Relaxed structures: Co4Fe3Ni

Hydrostatic pressure was applied to Co4Fe3Ni. The atoms and the lattice relaxed at each pressure.

Co4Fe3Ni (P-4m2), spin-polarized, relaxed in LDA (our DFT code) (doubtful):
{"group": "P-4m2", "cell": {"a": 3.405, "c": 6.833}, "sites": [["Co", "1b", 0.5, 0.5, 0], ["Co", "1c", 0.5, 0.5, 0.5], ["Co", "2g", 0, 0.5, 0.7485], ["Fe", "1d", 0, 0, 0.5], ["Fe", "2g", 0, 0.5, 0.2524], ["Ni", "1a", 0, 0, 0]]}

Co4Fe3Ni (P-4m2), spin-polarized, relaxed in r2SCAN (our DFT code):
{"group": "P-4m2", "cell": {"a": 3.463, "c": 7.456}, "sites": [["Co", "1b", 0.5, 0.5, 0], ["Co", "1c", 0.5, 0.5, 0.5], ["Co", "2g", 0, 0.5, 0.7607], ["Fe", "1d", 0, 0, 0.5], ["Fe", "2g", 0, 0.5, 0.2382], ["Ni", "1a", 0, 0, 0]]}

Co4Fe3Ni (P-4m2), at 3 GPa, spin-polarized, relaxed in PBEsol (VASP) (doubtful):
{"group": "P-4m2", "cell": {"a": 3.436, "c": 7.155}, "sites": [["Co", "1b", 0.5, 0.5, 0], ["Co", "1c", 0.5, 0.5, 0.5], ["Co", "2g", 0, 0.5, 0.7555], ["Fe", "1d", 0, 0, 0.5], ["Fe", "2g", 0, 0.5, 0.2432], ["Ni", "1a", 0, 0, 0]]}

Co4Fe3Ni (P-4m2), at 3 GPa, spin-polarized, relaxed in LDA (our DFT code) (doubtful):
{"group": "P-4m2", "cell": {"a": 3.39, "c": 6.788}, "sites": [["Co", "1b", 0.5, 0.5, 0], ["Co", "1c", 0.5, 0.5, 0.5], ["Co", "2g", 0, 0.5, 0.7483], ["Fe", "1d", 0, 0, 0.5], ["Fe", "2g", 0, 0.5, 0.2527], ["Ni", "1a", 0, 0, 0]]}

Co4Fe3Ni (P-4m2), at 3 GPa, spin-polarized, relaxed in r2SCAN (our DFT code):
{"group": "P-4m2", "cell": {"a": 3.447, "c": 7.413}, "sites": [["Co", "1b", 0.5, 0.5, 0], ["Co", "1c", 0.5, 0.5, 0.5], ["Co", "2g", 0, 0.5, 0.7605], ["Fe", "1d", 0, 0, 0.5], ["Fe", "2g", 0, 0.5, 0.2383], ["Ni", "1a", 0, 0, 0]]}

Co4Fe3Ni (P-4m2), at 6 GPa, spin-polarized, relaxed in PBEsol (VASP) (doubtful):
{"group": "P-4m2", "cell": {"a": 3.421, "c": 7.124}, "sites": [["Co", "1b", 0.5, 0.5, 0], ["Co", "1c", 0.5, 0.5, 0.5], ["Co", "2g", 0, 0.5, 0.7552], ["Fe", "1d", 0, 0, 0.5], ["Fe", "2g", 0, 0.5, 0.2436], ["Ni", "1a", 0, 0, 0]]}

Co4Fe3Ni (P-4m2), at 6 GPa, spin-polarized, relaxed in LDA (our DFT code) (doubtful):
{"group": "P-4m2", "cell": {"a": 3.374, "c": 6.752}, "sites": [["Co", "1b", 0.5, 0.5, 0], ["Co", "1c", 0.5, 0.5, 0.5], ["Co", "2g", 0, 0.5, 0.7479], ["Fe", "1d", 0, 0, 0.5], ["Fe", "2g", 0, 0.5, 0.2532], ["Ni", "1a", 0, 0, 0]]}

Co4Fe3Ni (P-4m2), at 6 GPa, spin-polarized, relaxed in r2SCAN (our DFT code):
{"group": "P-4m2", "cell": {"a": 3.433, "c": 7.374}, "sites": [["Co", "1b", 0.5, 0.5, 0], ["Co", "1c", 0.5, 0.5, 0.5], ["Co", "2g", 0, 0.5, 0.7603], ["Fe", "1d", 0, 0, 0.5], ["Fe", "2g", 0, 0.5, 0.2385], ["Ni", "1a", 0, 0, 0]]}

Co4Fe3Ni (P-4m2), at 12 GPa, spin-polarized, relaxed in PBEsol (VASP) (doubtful):
{"group": "P-4m2", "cell": {"a": 3.395, "c": 7.064}, "sites": [["Co", "1b", 0.5, 0.5, 0], ["Co", "1c", 0.5, 0.5, 0.5], ["Co", "2g", 0, 0.5, 0.7546], ["Fe", "1d", 0, 0, 0.5], ["Fe", "2g", 0, 0.5, 0.2442], ["Ni", "1a", 0, 0, 0]]}

Co4Fe3Ni (P-4m2), at 12 GPa, spin-polarized, relaxed in LDA (our DFT code) (doubtful):
{"group": "P-4m2", "cell": {"a": 3.349, "c": 6.704}, "sites": [["Co", "1b", 0.5, 0.5, 0], ["Co", "1c", 0.5, 0.5, 0.5], ["Co", "2g", 0, 0.5, 0.7476], ["Fe", "1d", 0, 0, 0.5], ["Fe", "2g", 0, 0.5, 0.2535], ["Ni", "1a", 0, 0, 0]]}

Co4Fe3Ni (P-4m2), at 12 GPa, spin-polarized, relaxed in r2SCAN (our DFT code):
{"group": "P-4m2", "cell": {"a": 3.406, "c": 7.307}, "sites": [["Co", "1b", 0.5, 0.5, 0], ["Co", "1c", 0.5, 0.5, 0.5], ["Co", "2g", 0, 0.5, 0.76], ["Fe", "1d", 0, 0, 0.5], ["Fe", "2g", 0, 0.5, 0.2389], ["Ni", "1a", 0, 0, 0]]}
